Orthorhombic CaCr2As2O10 from first principles

The starting structure is that of CaV2P2O10 (Fdd2), with V replaced by Cr, and P replaced by As.

Method
VASP relaxed the atoms and the lattice in PBE+U, with PBE PAW potentials (O, Ca_pv, Cr_pv, As), a 520 eV cutoff, Gaussian smearing of 0.05 eV, U = 3.7 eV on Cr d and 4×4×4 k-points along the computed cell's own vectors. r2SCAN was run once at that geometry, with no U, from the same starting spins. Its potential for Cr has the 3p shell in the core. The spins are collinear and spin–orbit coupling is left out, so no moment has an orbital part. An atom's moment is the part within a sphere round it, so the atoms' moments needn't add up to the cell's. In a test, such moments on V to Ni lay typically 0.2 to 0.4 μB from measured ordered moments. In a test, a search of spin orders like the one below ended with antiparallel spins for three in four known antiferromagnets, and with parallel ones for seven in eight ferromagnets.

Computing times, on virtual CPUs of a shared Intel Xeon server
Method | k-points | Work | Runs | Total CPU time
PBE+U (VASP) | 4×4×4 | 1 cell of 30 atoms, relaxed | 6 | 9.1 h
r2SCAN (VASP) | 4×4×4 | 1 cell of 30 atoms, fixed geometry | 1 | 2.4 h
A total includes any relaxation, mostly from another method's geometry, and further runs for band edges, spin states, other properties or references, whose cells and meshes can differ.

In a metal, r2SCAN tends to overstate moments. The PBE+U formation energy is against the pure elements, each relaxed by the same method but with no U on Cr. It includes the fitted corrections of Wang et al. (2021) that the Materials Project uses: −0.687 eV for each O and −1.999 eV for each Cr. In a test on known compounds, such values lay typically 0.05 eV per atom from measured enthalpies, and over 0.18 in one case of ten. It doesn't show whether the crystal is stable against other compounds.

Structure
The crystal is orthorhombic, Fddd (No. 70, origin choice 1), with a = 7.446 Å, b = 11.759 Å, c = 16.771 Å. These and the sites are of the conventional cell, and the computed one has 30 atoms.

Element | Site | Position | Spin moment in PBE+U (μB) | Spin moment in r2SCAN (μB)
O | 32h | 0.3176, 0.0053, 0.1475 | −0.02 | 0.00
O | 16g | 0, 0, 0.0884 | −0.46 | −0.38
O | 32h | 0.2620, 0.1314, 0.0197 | −0.02 | −0.01
Ca | 8b | 0, 0, 1/2 | 0.01 | 0.01
Cr | 16c | 0.1250, 0.1250, 0.1250 | 2.55 | 2.37
As | 16g | 0, 0, 0.2902 | 0.01 | 0.01

Results
Net spin moment of the 30-atom cell: PBE+U gives 8.00 μB, r2SCAN gives 8.00 μB
Formation energy: PBE+U gives −2.073 eV/atom
Volume: PBE+U gives 12.24 Å³ per atom

In PBE+U the state given has antiparallel spins that don't cancel, and no gap or one of under 0.1 eV. Its spins started with sizes of 4 μB on Cr. The crystal was first relaxed from a start with parallel spins, and two other patterns of signs were then tried at that geometry. The first state is the one given. The nearest other had antiparallel spins that cancel, and lay 27 meV per atom of Cr above it. An order that wasn't tried may lie lower. The relaxation kept the symmetry of the atoms and their starting spins. Any distortions of under 0.02 Å were then averaged out. The crystal started in the space group Fdd2 and ended in Fddd.